Relaxed structures: HfZr2Ti2N5

Biaxial strain was applied to HfZr2Ti2N5 in the (001) plane. Positive strain is tensile. Indices refer to the conventional cell of the ordered crystal (Immm). The atoms and the rest of the lattice relaxed, so that the only stress is the imposed one.

HfZr2Ti2N5 (Immm), -1% biaxial strain in the (001) plane, relaxed in PBEsol (Quantum ESPRESSO):
{"group": "Immm", "cell": {"a": 3.089, "b": 4.381, "c": 15.752}, "sites": [["Hf", "2a", 0, 0, 0], ["N", "2d", 0, 0.5, 0], ["N", "4j", 0, 0.5, 0.1945], ["N", "4j", 0, 0.5, 0.4022], ["Ti", "4i", 0, 0, 0.4011], ["Zr", "4i", 0, 0, 0.1991]]}

HfZr2Ti2N5 (Immm), -0.5% biaxial strain in the (001) plane, relaxed in PBEsol (Quantum ESPRESSO):
{"group": "Immm", "cell": {"a": 3.105, "b": 4.403, "c": 15.699}, "sites": [["Hf", "2a", 0, 0, 0], ["N", "2d", 0, 0.5, 0], ["N", "4j", 0, 0.5, 0.1945], ["N", "4j", 0, 0.5, 0.4022], ["Ti", "4i", 0, 0, 0.4011], ["Zr", "4i", 0, 0, 0.1992]]}

HfZr2Ti2N5 (Immm), +0.5% biaxial strain in the (001) plane, relaxed in PBEsol (Quantum ESPRESSO):
{"group": "Immm", "cell": {"a": 3.136, "b": 4.447, "c": 15.595}, "sites": [["Hf", "2a", 0, 0, 0], ["N", "2d", 0, 0.5, 0], ["N", "4j", 0, 0.5, 0.1946], ["N", "4j", 0, 0.5, 0.4021], ["Ti", "4i", 0, 0, 0.4013], ["Zr", "4i", 0, 0, 0.1995]]}

HfZr2Ti2N5 (Immm), +1% biaxial strain in the (001) plane, relaxed in PBEsol (Quantum ESPRESSO):
{"group": "Immm", "cell": {"a": 3.151, "b": 4.469, "c": 15.543}, "sites": [["Hf", "2a", 0, 0, 0], ["N", "2d", 0, 0.5, 0], ["N", "4j", 0, 0.5, 0.1947], ["N", "4j", 0, 0.5, 0.402], ["Ti", "4i", 0, 0, 0.4013], ["Zr", "4i", 0, 0, 0.1996]]}

HfZr2Ti2N5 (Immm), +1% biaxial strain in the (001) plane, other dimensions held, relaxed in PBEsol (Quantum ESPRESSO):
{"group": "Immm", "cell": {"a": 3.151, "b": 4.469, "c": 15.647}, "sites": [["Hf", "2a", 0, 0, 0], ["N", "2d", 0, 0.5, 0], ["N", "4j", 0, 0.5, 0.1948], ["N", "4j", 0, 0.5, 0.4021], ["Ti", "4i", 0, 0, 0.4012], ["Zr", "4i", 0, 0, 0.1994]]}
